Relaxed structures: Sn3SiGe4

The amount of Sb in Sn3SiGe4 was varied, by putting it in place of one Ge atom (site 4 of 4) in cells of 32 and 8 atoms. In each cell the atoms and the lattice relaxed.

Sb substituting for Ge (site 4 of 4) in Sn3SiGe4 (P3m1), 6.25% Sb, relaxed in PBE:
{"group": "P3m1", "cell": {"a": 8.656, "c": 14.042}, "sites": [["Ge", "1b", "1/3", "2/3", 0.0924], ["Ge", "1b", "1/3", "2/3", 0.4078], ["Ge", "1b", "1/3", "2/3", 0.915], ["Ge", "3d", 0.0021, 0.501, 0.3528], ["Ge", "3d", 0.3335, 0.1667, 0.9147], ["Ge", "3d", 0.3375, 0.1687, 0.0918], ["Ge", "3d", 0.3541, 0.1771, 0.4097], ["Sb", "1a", 0, 0, 0.3552], ["Si", "1b", "1/3", "2/3", 0.5808], ["Si", "3d", 0.3346, 0.1673, 0.5823], ["Sn", "1a", 0, 0, 0.1491], ["Sn", "1c", "2/3", "1/3", 0.6442], ["Sn", "1c", "2/3", "1/3", 0.8496], ["Sn", "3d", 0.0009, 0.5005, 0.1594], ["Sn", "3d", 0.1667, 0.3334, 0.849], ["Sn", "3d", 0.167, 0.3339, 0.6423]]}

Sb substituting for Ge (site 4 of 4) in Sn3SiGe4 (P3m1), 25% Sb, relaxed in PBE:
8
Lattice="4.4441 0 0 -2.222 3.8487 0 0 0 14.1128" pbc="T T T"
Ge 0 0 1.266
Sn 0 2.566 2.075
Sb 0 2.566 4.979
Ge 0 0 5.853
Si 0 0 8.294
Sn 2.222 1.283 9.089
Sn 2.222 1.283 12.015
Ge 0 0 12.88
